Relaxed structures: NaC2O2

One point defect at a time was put into NaC2O2: C vacancy (site 1 of 2); O vacancy (3-fold site); Na vacancy. The perfect cell has 40 atoms. Its lattice was held, and the atoms relaxed.

A neutral C vacancy (site 1 of 2) in NaC2O2 (P21/c), 40-atom cell, relaxed in r2SCAN:
39
Lattice="6.95 0 0.0443 -3.475 -6.7895 -0.0222 -3.1614 0 -10.2831" pbc="T T T"
O -2.298 -2.128 -10.268
O 1.217 -2.082 -10.191
C 1.667 -0.916 -10.237
C -1.163 -0.128 -9.329
C 2.378 -0.073 -9.263
Na -3.926 -2.934 -8.716
Na -0.478 -2.894 -8.715
O -0.807 -0.333 -8.144
O 2.763 -0.258 -8.087
O -2.214 -3.761 -7.323
O 1.204 -3.087 -7.129
Na -2.629 -6.227 -6.81
Na 0.932 -6.468 -6.557
C -1.858 -3.608 -6.127
C 1.593 -3.237 -5.975
O -4.3 -5.43 -5.355
O -0.881 -5.713 -5.21
C -1.231 -4.508 -5.15
C 2.212 -4.202 -5.14
C -1.887 -2.543 -5.125
O 1.513 -2.192 -4.953
O 4.674 -1.353 -5.004
C -1.25 -3.432 -4.152
C 2.191 -3.236 -4.119
Na -0.683 -0.201 -3.669
Na 2.908 -0.539 -3.578
O -0.914 -3.268 -2.961
O 2.533 -2.982 -2.959
O -2.416 -6.477 -2.233
O 1.05 -6.429 -2.145
Na 0.753 -3.842 -1.541
Na 4.242 -3.758 -1.503
C -2.068 -6.666 -1.043
C 1.423 -6.622 -0.962
C -1.395 -5.822 -0.037
C 2.128 -5.78 0.011
O -0.961 -4.649 -0.043
O 2.582 -4.614 -0.041
C 1.318 -0.964 -0.036

A neutral C vacancy (site 1 of 2) in NaC2O2 (P21/c), 40-atom cell, relaxed in PBEsol:
39
Lattice="6.9596 0 0.0348 -3.4798 -6.8293 -0.0174 -3.1511 0 -10.3863" pbc="T T T"
O -2.272 -2.143 -10.356
O 1.249 -2.089 -10.283
C 1.69 -0.915 -10.338
C -1.159 -0.116 -9.428
C 2.395 -0.056 -9.368
Na -3.905 -2.968 -8.801
Na -0.45 -2.921 -8.798
O -0.805 -0.31 -8.238
O 2.775 -0.228 -8.185
O -2.191 -3.761 -7.38
O 1.24 -3.07 -7.204
Na -2.635 -6.226 -6.907
Na 0.934 -6.545 -6.621
C -1.841 -3.622 -6.176
C 1.62 -3.253 -6.047
O -4.306 -5.468 -5.43
O -0.888 -5.756 -5.276
C -1.228 -4.544 -5.204
C 2.229 -4.235 -5.219
C -1.87 -2.566 -5.158
O 1.543 -2.221 -4.997
O 4.714 -1.368 -5.036
C -1.25 -3.479 -4.189
C 2.2 -3.269 -4.185
Na -0.688 -0.142 -3.704
Na 2.918 -0.536 -3.618
O -0.93 -3.341 -2.987
O 2.532 -3.038 -3.011
O -2.416 -6.548 -2.243
O 1.056 -6.488 -2.157
Na 0.742 -3.843 -1.556
Na 4.234 -3.748 -1.518
C -2.075 -6.718 -1.046
C 1.426 -6.667 -0.969
O -0.985 -4.675 -0.054
O 2.568 -4.634 -0.059
C -1.411 -5.856 -0.042
C 2.126 -5.809 0
C 1.319 -0.969 -0.03

A neutral O vacancy (3-fold site) in NaC2O2 (P21/c), 40-atom cell, relaxed in r2SCAN:
39
Lattice="6.95 0 0.0443 -3.475 -6.7895 -0.0222 -3.1614 0 -10.2831" pbc="T T T"
C -4.498 -5.79 -10.258
O -2.251 -2.091 -10.174
O 1.158 -2.146 -10.244
C -1.799 -0.924 -10.231
C 2.307 -0.125 -9.356
C -1.119 -0.079 -9.246
Na -0.468 -3.106 -8.793
Na -3.955 -2.951 -8.727
O 2.696 -0.268 -8.187
O -0.766 -0.275 -8.061
O -2.263 -3.737 -7.281
O 1.206 -3.746 -7.264
Na -2.577 -6.345 -6.653
Na 0.92 -6.382 -6.64
C -1.886 -3.534 -6.102
C 1.572 -3.522 -6.084
O -0.734 -5.543 -5.164
O -4.256 -5.522 -5.14
C -1.181 -4.374 -5.123
C 2.263 -4.347 -5.083
C -1.949 -2.445 -5.118
C 1.506 -2.413 -5.12
O 1.058 -1.248 -5.078
O 4.553 -1.278 -5.014
C -1.243 -3.284 -4.145
C 2.205 -3.235 -4.129
Na -0.592 -0.427 -3.463
Na 2.97 -0.43 -3.454
O -0.862 -3.084 -2.969
O 2.583 -3.004 -2.956
O -2.305 -6.451 -2.166
Na 4.25 -3.829 -1.547
Na 0.777 -3.727 -1.492
C 1.441 -6.787 -1.153
C -2 -6.642 -0.966
C 2.06 -5.898 -0.18
O 2.499 -4.721 -0.216
C 4.785 -0.987 -0.074
O -0.896 -4.621 -0.027

A neutral O vacancy (3-fold site) in NaC2O2 (P21/c), 40-atom cell, relaxed in PBEsol:
39
Lattice="6.9596 0 0.0348 -3.4798 -6.8293 -0.0174 -3.1511 0 -10.3863" pbc="T T T"
C -4.49 -5.823 -10.365
O 1.191 -2.17 -10.35
O -2.211 -2.106 -10.253
C -1.773 -0.929 -10.319
C 2.322 -0.123 -9.474
C -1.109 -0.059 -9.338
Na -0.44 -3.169 -8.893
Na -3.932 -2.992 -8.812
O 2.705 -0.25 -8.298
O -0.772 -0.227 -8.141
O -2.243 -3.733 -7.346
O 1.227 -3.739 -7.334
Na -2.59 -6.399 -6.709
Na 0.916 -6.441 -6.702
C -1.875 -3.542 -6.16
C 1.583 -3.528 -6.146
O -4.277 -5.552 -5.193
O -0.741 -5.574 -5.229
C -1.178 -4.397 -5.181
C -1.941 -2.459 -5.161
C 1.515 -2.423 -5.17
C 2.263 -4.368 -5.142
O 1.073 -1.252 -5.121
O 4.575 -1.287 -5.058
C -1.24 -3.313 -4.191
C 2.208 -3.259 -4.179
Na -0.588 -0.409 -3.483
Na 3.004 -0.413 -3.477
O -0.868 -3.124 -3.007
O 2.582 -3.037 -2.999
O -2.294 -6.526 -2.172
Na 4.246 -3.837 -1.579
Na 0.769 -3.712 -1.51
C 4.931 -0.024 -1.153
C -1.991 -6.697 -0.964
O 2.482 -4.759 -0.253
C 2.057 -5.944 -0.206
C 4.799 -1.004 -0.085
O -0.908 -4.647 -0.044

A neutral Na vacancy in NaC2O2 (P21/c), 40-atom cell, spin-polarized, relaxed in r2SCAN:
39
Lattice="6.95 0 0.0443 -3.475 -6.7895 -0.0222 -3.1614 0 -10.2831" pbc="T T T"
C -4.502 -5.843 -10.258
O -2.255 -2.14 -10.271
C -1.03 -0.198 -9.299
C 2.328 -0.205 -9.314
Na -3.898 -2.916 -8.764
Na -0.414 -2.96 -8.737
O -0.532 -0.494 -8.208
O 2.65 -0.461 -8.15
O -2.221 -3.558 -7.286
O 1.307 -3.525 -7.315
Na -2.497 -6.502 -6.688
C 1.613 -3.47 -6.119
C -1.89 -3.415 -6.101
O -4.066 -5.461 -5.267
C 2.327 -4.363 -5.163
O -0.909 -5.499 -5.146
C -1.259 -4.32 -5.115
C 1.479 -2.46 -5.054
C -1.975 -2.353 -5.068
O 1.023 -1.301 -4.963
O 4.516 -1.215 -4.922
C 2.172 -3.335 -4.115
C -1.297 -3.246 -4.109
Na -0.623 -0.29 -3.618
Na 2.829 -0.347 -3.58
O 2.53 -3.199 -2.926
O -0.942 -3.105 -2.926
O 1.052 -6.386 -2.191
O -2.443 -6.4 -2.139
Na 4.221 -3.928 -1.517
Na 0.751 -3.848 -1.51
C 1.419 -6.653 -1.021
C -2.069 -6.643 -0.961
O 4.365 -2.161 -0.079
C 4.814 -1 -0.078
C 2.101 -5.858 0.004
O -0.893 -4.676 -0.006
O 2.537 -4.689 0.007
C 1.358 -0.976 -0.005

A neutral Na vacancy in NaC2O2 (P21/c), 40-atom cell, spin-polarized, relaxed in PBEsol:
39
Lattice="6.9596 0 0.0348 -3.4798 -6.8293 -0.0174 -3.1511 0 -10.3863" pbc="T T T"
C -4.495 -5.877 -10.363
O -4.061 -4.703 -10.387
C -1.009 -0.199 -9.41
C 2.34 -0.197 -9.422
Na -0.382 -2.989 -8.818
Na -3.87 -2.931 -8.842
O -0.51 -0.496 -8.317
O 2.658 -0.445 -8.251
O -2.19 -3.502 -7.355
O 1.348 -3.484 -7.385
Na -2.504 -6.595 -6.748
C 1.638 -3.463 -6.179
C -1.879 -3.403 -6.156
O -4.073 -5.493 -5.355
O -0.944 -5.538 -5.246
C 2.337 -4.387 -5.239
C -1.275 -4.349 -5.188
C 1.493 -2.481 -5.087
C -1.964 -2.372 -5.088
O 1.043 -1.316 -4.975
O 4.551 -1.224 -4.925
C 2.17 -3.389 -4.16
C -1.307 -3.303 -4.149
Na -0.607 -0.245 -3.664
Na 2.855 -0.297 -3.641
O 2.507 -3.297 -2.958
O -0.964 -3.207 -2.953
O -2.438 -6.442 -2.15
O 1.063 -6.436 -2.207
Na 0.732 -3.861 -1.524
Na 4.207 -3.94 -1.536
C -2.068 -6.684 -0.969
C 1.424 -6.697 -1.031
O 4.386 -2.173 -0.084
C 4.826 -1.004 -0.086
C 2.096 -5.891 -0.002
O 2.523 -4.715 0.001
O 0.919 -2.15 0.005
C 1.367 -0.981 -0.014
